Monoclinic BaPbIn4O8 from first principles

BaPbIn4O8 was modelled from SrBi2O4 (R-3m) by replacing Bi by In, then replacing Sr by Pb, then replacing 50% of the Pb by Ba in an ordered pattern.

r2SCAN: meta-GGA DFT (VASP), gave the structure
HSE06: hybrid DFT (VASP), at the r2SCAN geometry
PBEsol: plane-wave DFT (VASP), relaxed for itself

Computing times, on virtual CPUs of a shared Intel Xeon server
Method | k-points | One run
r2SCAN (VASP) | 9×5×4 | not given
r2SCAN (GPAW) | 9×5×4 | 16 min on 8 CPUs
PBEsol (VASP) | 9×5×4 | not given
HSE06 (VASP) | 5×3×2 | not given
One run is the wall time to compute the 14-atom cell from scratch, at fixed geometry with those k-points, plus any analysis of its bands, orbitals and charges, which differs between methods.

Spin-orbit coupling is left out of the properties listed below, though the crystal holds Pb.

Property | r2SCAN | HSE06 | PBEsol
Band gap (eV) | 0.35 | 0.93 | 0.04
Formation energy (eV/atom) | −1.788 | n/a | −1.635
Volume per atom (Å³) | 16.63 | n/a | 16.45
Harmonic-mean electron mass (m_e) | 0.614 | n/a | n/a
Harmonic-mean hole mass (m_e) | 1.62 | n/a | n/a

In r2SCAN the gap is indirect; the valence edge is mainly O p and Pb s; the conduction edge is mainly O p and In s.

At 0 K, the machine-learned potential MACE-MPA-0 finds it unstable, with imaginary vibration in a supercell of 56 atoms (down to 56i cm⁻¹). Its r2SCAN energy of mixing from PbIn2O4 and BaIn2O4 in the R-3m structure is −7 meV/atom.

The crystal is monoclinic (P2/m). Its primitive cell in fractional coordinates:
a, b, c = 3.797, 6.565, 9.586 Å; α, β, γ = 103.03°, 90°, 90°
O 0.5 0.3619 0.5919
O 0 0.8665 0.5964
O 0 0.1335 0.4036
O 0.5 0.6381 0.4081
O 0.5 0.2285 0.1478
O 0 0.7046 0.1472
O 0 0.2954 0.8528
O 0.5 0.7715 0.8522
Ba 0 0 0
Pb 0.5 0.5 0
In 0.5 0.2888 0.3593
In 0 0.7854 0.3602
In 0 0.2146 0.6398
In 0.5 0.7112 0.6407